Relaxed structures: Rh5Ge2Si

In Rh5Ge2Si, one Si atom in 4 was replaced by Zn, Ga or In. All runs used one cell of 32 atoms, in which the atoms and the lattice relaxed.

Rh5Ge2Si (Pbam), relaxed in r2SCAN:
{"group": "Pbam", "cell": {"a": 5.451, "b": 10.326, "c": 3.923}, "sites": [["Ge", "4h", 0.0962, 0.8456, 0.5], ["Rh", "2a", 0, 0, 0], ["Rh", "4g", 0.1521, 0.2875, 0], ["Rh", "4h", 0.1637, 0.604, 0.5], ["Si", "2c", 0, 0.5, 0]]}

Rh5Ge2Si (Pbam), relaxed in PBEsol:
{"group": "Pbam", "cell": {"a": 5.368, "b": 10.201, "c": 3.955}, "sites": [["Ge", "4h", 0.1109, 0.8499, 0.5], ["Rh", "2a", 0, 0, 0], ["Rh", "4g", 0.1465, 0.2838, 0], ["Rh", "4h", 0.1675, 0.6036, 0.5], ["Si", "2c", 0, 0.5, 0]]}

Rh5Ge2Si (Pbam), relaxed in HSE06:
{"group": "Pbam", "cell": {"a": 5.406, "b": 10.275, "c": 3.916}, "sites": [["Ge", "4h", 0.1001, 0.8469, 0.5], ["Rh", "2a", 0, 0, 0], ["Rh", "4g", 0.1516, 0.2885, 0], ["Rh", "4h", 0.1648, 0.604, 0.5], ["Si", "2c", 0, 0.5, 0]]}

Zn substituting for Si in Rh5Ge2Si (Pbam), 1 in 4, relaxed in r2SCAN:
{"group": "C2/m", "cell": {"a": 10.756, "b": 7.992, "c": 10.233, "beta": 90.43}, "sites": [["Ge", "8j", 0.0552, 0.2502, 0.8503], ["Ge", "8j", 0.1901, 0.2464, 0.3539], ["Rh", "2a", 0, 0, 0], ["Rh", "2b", 0, 0.5, 0], ["Rh", "4i", 0.0762, 0.5, 0.2835], ["Rh", "4i", 0.0769, 0, 0.2756], ["Rh", "4i", 0.1743, 0, 0.7845], ["Rh", "4i", 0.1756, 0.5, 0.7872], ["Rh", "4i", 0.2478, 0.5, 0.4979], ["Rh", "8j", 0.0861, 0.2577, 0.6076], ["Rh", "8j", 0.1666, 0.2499, 0.1029], ["Si", "2d", 0, 0.5, 0.5], ["Si", "4i", 0.2499, 0, 0.9984], ["Zn", "2c", 0, 0, 0.5]]}

Zn substituting for Si in Rh5Ge2Si (Pbam), 1 in 4, relaxed in PBEsol:
{"group": "C2/m", "cell": {"a": 10.642, "b": 8.018, "c": 10.144, "beta": 90.49}, "sites": [["Ge", "8j", 0.06, 0.2501, 0.853], ["Ge", "8j", 0.1854, 0.2464, 0.3565], ["Rh", "2a", 0, 0, 0], ["Rh", "2b", 0, 0.5, 0], ["Rh", "4i", 0.0745, 0.5, 0.2807], ["Rh", "4i", 0.0749, 0, 0.2733], ["Rh", "4i", 0.1764, 0, 0.7816], ["Rh", "4i", 0.1773, 0.5, 0.7838], ["Rh", "4i", 0.2472, 0.5, 0.4979], ["Rh", "8j", 0.0869, 0.257, 0.6075], ["Rh", "8j", 0.1658, 0.2499, 0.1029], ["Si", "2d", 0, 0.5, 0.5], ["Si", "4i", 0.2499, 0.5, 0.0013], ["Zn", "2c", 0, 0, 0.5]]}

Zn substituting for Si in Rh5Ge2Si (Pbam), 1 in 4, relaxed in HSE06:
{"group": "C2/m", "cell": {"a": 10.685, "b": 7.969, "c": 10.198, "beta": 90.5}, "sites": [["Ge", "8j", 0.0561, 0.2503, 0.8511], ["Ge", "8j", 0.1888, 0.2463, 0.3549], ["Rh", "2a", 0, 0, 0], ["Rh", "2b", 0, 0.5, 0], ["Rh", "4i", 0.0764, 0.5, 0.2845], ["Rh", "4i", 0.0778, 0, 0.2756], ["Rh", "4i", 0.1741, 0, 0.786], ["Rh", "4i", 0.1756, 0.5, 0.789], ["Rh", "4i", 0.2479, 0.5, 0.4979], ["Rh", "8j", 0.0865, 0.2587, 0.6082], ["Rh", "8j", 0.1666, 0.25, 0.1032], ["Si", "2d", 0, 0.5, 0.5], ["Si", "4i", 0.2499, 0, 0.9982], ["Zn", "2c", 0, 0, 0.5]]}

Ga substituting for Si in Rh5Ge2Si (Pbam), 1 in 4, relaxed in r2SCAN:
{"group": "C2/m", "cell": {"a": 10.834, "b": 7.932, "c": 10.292, "beta": 90.46}, "sites": [["Ga", "2c", 0, 0, 0.5], ["Ge", "8j", 0.0517, 0.2503, 0.8486], ["Ge", "8j", 0.1966, 0.2484, 0.3487], ["Rh", "2a", 0, 0, 0], ["Rh", "2b", 0, 0.5, 0], ["Rh", "4i", 0.0768, 0.5, 0.2851], ["Rh", "4i", 0.0775, 0, 0.2791], ["Rh", "4i", 0.174, 0, 0.7861], ["Rh", "4i", 0.1749, 0.5, 0.7884], ["Rh", "4i", 0.2487, 0.5, 0.499], ["Rh", "8j", 0.0838, 0.2566, 0.6075], ["Rh", "8j", 0.1672, 0.25, 0.1027], ["Si", "2d", 0, 0.5, 0.5], ["Si", "4i", 0.2496, 0, 0.9987]]}

Ga substituting for Si in Rh5Ge2Si (Pbam), 1 in 4, relaxed in PBEsol:
{"group": "C2/m", "cell": {"a": 10.696, "b": 7.978, "c": 10.181, "beta": 90.45}, "sites": [["Ga", "2c", 0, 0, 0.5], ["Ge", "8j", 0.0579, 0.2501, 0.8521], ["Ge", "8j", 0.1902, 0.2484, 0.3526], ["Rh", "2a", 0, 0, 0], ["Rh", "2b", 0, 0.5, 0], ["Rh", "4i", 0.0744, 0.5, 0.2819], ["Rh", "4i", 0.075, 0, 0.2762], ["Rh", "4i", 0.1764, 0, 0.7828], ["Rh", "4i", 0.1771, 0.5, 0.7847], ["Rh", "4i", 0.2482, 0.5, 0.499], ["Rh", "8j", 0.0855, 0.2561, 0.607], ["Rh", "8j", 0.1659, 0.2499, 0.1027], ["Si", "2d", 0, 0.5, 0.5], ["Si", "4i", 0.2499, 0, 0.9989]]}

Ga substituting for Si in Rh5Ge2Si (Pbam), 1 in 4, relaxed in HSE06:
{"group": "C2/m", "cell": {"a": 10.752, "b": 7.913, "c": 10.25, "beta": 90.65}, "sites": [["Ga", "2c", 0, 0, 0.5], ["Ge", "8j", 0.0534, 0.2503, 0.8498], ["Ge", "8j", 0.1952, 0.2484, 0.3498], ["Rh", "2a", 0, 0, 0], ["Rh", "2b", 0, 0.5, 0], ["Rh", "4i", 0.0771, 0.5, 0.2862], ["Rh", "4i", 0.0782, 0, 0.2795], ["Rh", "4i", 0.1744, 0, 0.7874], ["Rh", "4i", 0.1754, 0.5, 0.7896], ["Rh", "4i", 0.2489, 0.5, 0.4992], ["Rh", "8j", 0.0841, 0.257, 0.608], ["Rh", "8j", 0.1668, 0.25, 0.1027], ["Si", "2d", 0, 0.5, 0.5], ["Si", "4i", 0.2497, 0, 0.9987]]}

In substituting for Si in Rh5Ge2Si (Pbam), 1 in 4, relaxed in r2SCAN:
{"group": "C2/m", "cell": {"a": 10.861, "b": 7.979, "c": 10.379, "beta": 91.33}, "sites": [["Ge", "8j", 0.052, 0.2506, 0.8517], ["Ge", "8j", 0.1972, 0.2482, 0.3459], ["In", "2c", 0, 0, 0.5], ["Rh", "2a", 0, 0, 0], ["Rh", "2b", 0, 0.5, 0], ["Rh", "4i", 0.0789, 0.5, 0.2825], ["Rh", "4i", 0.0819, 0, 0.2699], ["Rh", "4i", 0.1726, 0, 0.7865], ["Rh", "4i", 0.1745, 0.5, 0.7936], ["Rh", "4i", 0.2443, 0.5, 0.4982], ["Rh", "8j", 0.0841, 0.2662, 0.6145], ["Rh", "8j", 0.167, 0.2506, 0.1003], ["Si", "2d", 0, 0.5, 0.5], ["Si", "4i", 0.2482, 0, 0.9967]]}

In substituting for Si in Rh5Ge2Si (Pbam), 1 in 4, relaxed in PBEsol:
{"group": "C2/m", "cell": {"a": 10.725, "b": 8.027, "c": 10.254, "beta": 91.19}, "sites": [["Ge", "8j", 0.0578, 0.2501, 0.8544], ["Ge", "8j", 0.1905, 0.2482, 0.3503], ["In", "2c", 0, 0, 0.5], ["Rh", "2a", 0, 0, 0], ["Rh", "2b", 0, 0.5, 0], ["Rh", "4i", 0.0761, 0.5, 0.2796], ["Rh", "4i", 0.0792, 0, 0.2674], ["Rh", "4i", 0.1752, 0, 0.7829], ["Rh", "4i", 0.1764, 0.5, 0.7895], ["Rh", "4i", 0.2439, 0.5, 0.4979], ["Rh", "8j", 0.0863, 0.2651, 0.613], ["Rh", "8j", 0.1658, 0.2504, 0.1006], ["Si", "2d", 0, 0.5, 0.5], ["Si", "4i", 0.249, 0, 0.9969]]}

In substituting for Si in Rh5Ge2Si (Pbam), 1 in 4, relaxed in HSE06:
{"group": "C2/m", "cell": {"a": 10.793, "b": 7.953, "c": 10.333, "beta": 91.67}, "sites": [["Ge", "8j", 0.0533, 0.2505, 0.8527], ["Ge", "8j", 0.1965, 0.2483, 0.3469], ["In", "2c", 0, 0, 0.5], ["Rh", "2a", 0, 0, 0], ["Rh", "2b", 0, 0.5, 0], ["Rh", "4i", 0.0797, 0.5, 0.2836], ["Rh", "4i", 0.0829, 0, 0.2707], ["Rh", "4i", 0.1734, 0, 0.7876], ["Rh", "4i", 0.1752, 0.5, 0.7945], ["Rh", "4i", 0.2446, 0.5, 0.4988], ["Rh", "8j", 0.0839, 0.2664, 0.6147], ["Rh", "8j", 0.1666, 0.2505, 0.1002], ["Si", "2d", 0, 0.5, 0.5], ["Si", "4i", 0.2485, 0, 0.9967]]}
